Relaxed structures: LaCrOSe2

In LaCrOSe2, one Cr atom in 6 (12-fold site) was replaced by Co, Sn or Pt. All runs used one cell of 30 atoms, in which the atoms and the lattice relaxed.

LaCrOSe2 (C2/m), spin-polarized, relaxed in PBEsol:
{"group": "C2/m", "cell": {"a": 11.611, "b": 3.849, "c": 8.219, "beta": 90.26}, "sites": [["Cr", "2a", 0, 0, 0], ["Cr", "2d", 0, 0.5, 0.5], ["La", "4i", 0.2273, 0, 0.3037], ["O", "4i", 0.1642, 0.5, 0.443], ["Se", "4i", 0.0459, 0, 0.6989], ["Se", "4i", 0.1383, 0.5, 0.0264]]}

Co substituting for Cr (12-fold site) in LaCrOSe2 (C2/m), 1 in 6, spin-polarized, relaxed in PBEsol:
{"group": "C2/m", "cell": {"a": 11.598, "b": 11.527, "c": 8.186, "beta": 90.18}, "sites": [["Co", "2d", 0, 0.5, 0.5], ["Cr", "2a", 0, 0, 0], ["Cr", "4g", 0, 0.3349, 0], ["Cr", "4h", 0, 0.1676, 0.5], ["La", "4i", 0.2293, 0, 0.3039], ["La", "8j", 0.226, 0.3341, 0.3056], ["O", "4i", 0.1635, 0.5, 0.4444], ["O", "8j", 0.1641, 0.1663, 0.4426], ["Se", "4i", 0.0458, 0, 0.6987], ["Se", "4i", 0.139, 0.5, 0.0264], ["Se", "8j", 0.0438, 0.3376, 0.6939], ["Se", "8j", 0.1375, 0.1679, 0.0241]]}

Sn substituting for Cr (12-fold site) in LaCrOSe2 (C2/m), 1 in 6, spin-polarized, relaxed in PBEsol:
{"group": "C2/m", "cell": {"a": 11.807, "b": 11.637, "c": 8.237, "beta": 90.51}, "sites": [["Cr", "2a", 0, 0, 0], ["Cr", "4g", 0, 0.3323, 0], ["Cr", "4h", 0, 0.1656, 0.5], ["La", "4i", 0.2188, 0, 0.3065], ["La", "8j", 0.2325, 0.3317, 0.3009], ["O", "4i", 0.1813, 0.5, 0.4373], ["O", "8j", 0.1624, 0.1689, 0.4429], ["Se", "4i", 0.0441, 0, 0.6983], ["Se", "4i", 0.137, 0.5, 0.025], ["Se", "8j", 0.0467, 0.3217, 0.7053], ["Se", "8j", 0.1374, 0.1658, 0.0276], ["Sn", "2d", 0, 0.5, 0.5]]}

Pt substituting for Cr (12-fold site) in LaCrOSe2 (C2/m), 1 in 6, spin-polarized, relaxed in PBEsol:
{"group": "C2/m", "cell": {"a": 11.633, "b": 11.623, "c": 8.215, "beta": 90.26}, "sites": [["Cr", "2a", 0, 0, 0], ["Cr", "4g", 0, 0.3337, 0], ["Cr", "4h", 0, 0.1636, 0.5], ["La", "4i", 0.2265, 0, 0.3017], ["La", "8j", 0.2269, 0.3322, 0.3041], ["O", "4i", 0.1706, 0.5, 0.4434], ["O", "8j", 0.1642, 0.1659, 0.442], ["Pt", "2d", 0, 0.5, 0.5], ["Se", "4i", 0.0466, 0, 0.6995], ["Se", "4i", 0.1382, 0.5, 0.0281], ["Se", "8j", 0.045, 0.3302, 0.6988], ["Se", "8j", 0.1376, 0.1673, 0.0245]]}
